CaCu3SiGe3O12 (R-3)

This crystal was derived from CaCu3Ge4O12 (Im-3) by replacing 25% of the Ge by Si in an ordered pattern.

Method
HSE06: hybrid DFT (our DFT code), gave the structure
r2SCAN: meta-GGA DFT (our DFT code), relaxed for itself

Computing times, on virtual CPUs of a shared AMD EPYC server
Method | k-points | One run
HSE06 (our DFT code) | 3×3×3 | 68 s on 2 CPUs
r2SCAN (our DFT code) | 4×4×4 | 62 s on 1 CPU
r2SCAN+rVV10 (our DFT code) | 4×4×4 | 69 s on 1 CPU
B3LYP (our DFT code) | 3×3×3 | 69 s on 2 CPUs
PBEsol+DMFT (w2dynamics) | 6×6×6 | not given
One run is the wall time to compute the 20-atom cell from scratch, at fixed geometry with those k-points, plus any analysis of its bands, orbitals and charges, which differs between methods. Semilocal runs correct the energies, forces and stresses of HSE06 (our DFT code) and B3LYP (our DFT code) for a coarse k-mesh, and a single run's time leaves them out. DMFT's k-points and times are for primitive cells, which can have fewer atoms, and one run covers its bands and all the iterations of its loop.

The HSE06 k-mesh is coarse, which can put its gap about 0.05 eV off. Bulk CaCu3SiGe3O12 was computed with parallel spins. At its relaxed geometry under PBEsol, one antiparallel start ends within 15 meV per magnetic atom, so the true order is left open.

Properties
Property | HSE06 | r2SCAN
Band gap (eV) | 4.19 | 1.87
Formation energy (eV/atom) | −1.686 | −1.787
Spin moment per atom (μB) | 0.15 | 0.15
Volume per atom (Å³) | 9.11 | 9.14

LDA in the program VASP disagrees on the band gap, giving 0.69 eV. GAM typically makes a semiconductor's gap 0.7 eV too narrow. GAM in the program VASP disagrees on the band gap, giving 0.81 eV. Dynamical mean-field theory (PBEsol+DMFT in w2dynamics; U = 9.4 eV and J = 0.98 eV on Cu d; a static U of 8 eV on O p) describes the paramagnet at 600 K. Such results depend on U and J, and a gap is typically 0.6 eV off. The paramagnet is an insulator, whose states are 44% Cu d just below the gap and 81% just above. It has a gap of about 4.0 eV and unscreened d moments of up to 0.9 μB.

Stability
At 0 K, PBEsol in our DFT code finds no imaginary vibration at the zone centre. Its HSE06 energy of mixing from CaCu3Ge4O12 and CaCu3Si4O12 in the Im-3 structure is +6 meV/atom.

Structure
The crystal is trigonal (R-3). Its primitive cell in POSCAR format:
CaCu3SiGe3O12
1.0
-3.5738 3.5738 3.5738
3.5708 -3.5708 3.5677
3.5708 3.5677 -3.5708
O Ca Cu Si Ge
12 1 3 1 3
Direct
0.1964 0.7096 0.8894
0.8036 0.2904 0.1106
0.813 0.6999 0.5133
0.187 0.3001 0.4867
0.307 0.1106 0.8202
0.693 0.8894 0.1798
0.2997 0.4867 0.1866
0.7003 0.5133 0.8134
0.4868 0.1798 0.2904
0.5132 0.8202 0.7096
0.113 0.8134 0.3001
0.887 0.1866 0.6999
0 0 0
0.5 0.5 0
0.5 0 0.5
0 0.5 0.5
0.5 0 0
0.5 0.5 0.5
0 0.5 0
0 0 0.5